Relaxed structures: TiSi2O6

Biaxial strain was applied to TiSi2O6 in the (001) plane. Positive strain is tensile. Indices refer to the conventional cell of the ordered crystal (C2). The atoms and the rest of the lattice relaxed, so that the only stress is the imposed one.

TiSi2O6 (C2), -1.5% biaxial strain in the (001) plane, relaxed in PBE (VASP):
{"group": "C2", "cell": {"a": 9.337, "b": 4.983, "c": 5.791, "beta": 90.99}, "sites": [["O", "4c", 0.0955, 0.6724, 0.7076], ["O", "4c", 0.1265, 0.2595, 0.3418], ["O", "4c", 0.2213, 0.0705, 0.9392], ["Si", "4c", 0.2422, 0.7661, 0.8414], ["Ti", "2b", 0, 0.463, 0.5]]}

TiSi2O6 (C2), -0.75% biaxial strain in the (001) plane, relaxed in PBE (VASP):
{"group": "C2", "cell": {"a": 9.408, "b": 5.021, "c": 5.783, "beta": 91.07}, "sites": [["O", "4c", 0.0991, 0.6734, 0.703], ["O", "4c", 0.1239, 0.2639, 0.3382], ["O", "4c", 0.2213, 0.0649, 0.9426], ["Si", "4c", 0.2437, 0.7649, 0.8412], ["Ti", "2b", 0, 0.4658, 0.5]]}

TiSi2O6 (C2), +0.75% biaxial strain in the (001) plane, relaxed in PBE (VASP):
{"group": "C2", "cell": {"a": 9.551, "b": 5.097, "c": 5.759, "beta": 91.2}, "sites": [["O", "4c", 0.1065, 0.676, 0.6928], ["O", "4c", 0.1185, 0.2733, 0.3306], ["O", "4c", 0.2211, 0.0525, 0.9508], ["Si", "4c", 0.2469, 0.762, 0.8407], ["Ti", "2b", 0, 0.4724, 0.5]]}

TiSi2O6 (C2), +1.5% biaxial strain in the (001) plane, relaxed in PBE (VASP):
{"group": "C2", "cell": {"a": 9.622, "b": 5.135, "c": 5.74, "beta": 91.19}, "sites": [["O", "4c", 0.1096, 0.6778, 0.688], ["O", "4c", 0.1163, 0.2785, 0.3273], ["O", "4c", 0.2207, 0.0452, 0.9563], ["Si", "4c", 0.2483, 0.7603, 0.8403], ["Ti", "2b", 0, 0.4763, 0.5]]}

TiSi2O6 (C2), +1.5% biaxial strain in the (001) plane, other dimensions held, relaxed in PBE (VASP):
{"group": "C2", "cell": {"a": 9.622, "b": 5.135, "c": 5.773, "beta": 91.18}, "sites": [["O", "4c", 0.1104, 0.6788, 0.6867], ["O", "4c", 0.1159, 0.2815, 0.3262], ["O", "4c", 0.2201, 0.0413, 0.9602], ["Si", "4c", 0.2486, 0.7593, 0.8402], ["Ti", "2b", 0, 0.4782, 0.5]]}
